Relaxed structures: Si3N4

Hydrostatic pressure was applied to Si3N4. The atoms and the lattice relaxed at each pressure.

Si3N4 (P63/m), at 3 GPa, relaxed in PBEsol (VASP):
{"group": "P6_3/m", "cell": {"a": 7.595, "c": 2.9}, "sites": [["N", "2d", "1/3", "2/3", 0.75], ["N", "6h", 0.0289, 0.3298, 0.25], ["Si", "6h", 0.1732, 0.4064, 0.75]]}

Si3N4 (P63/m), at 6 GPa, relaxed in PBEsol (VASP):
{"group": "P6_3/m", "cell": {"a": 7.565, "c": 2.89}, "sites": [["N", "2d", "1/3", "2/3", 0.75], ["N", "6h", 0.0282, 0.3296, 0.25], ["Si", "6h", 0.1725, 0.4064, 0.75]]}

Si3N4 (P63/m), at 9 GPa, relaxed in PBEsol (VASP):
{"group": "P6_3/m", "cell": {"a": 7.536, "c": 2.88}, "sites": [["N", "2d", "1/3", "2/3", 0.75], ["N", "6h", 0.0275, 0.3294, 0.25], ["Si", "6h", 0.1717, 0.4065, 0.75]]}
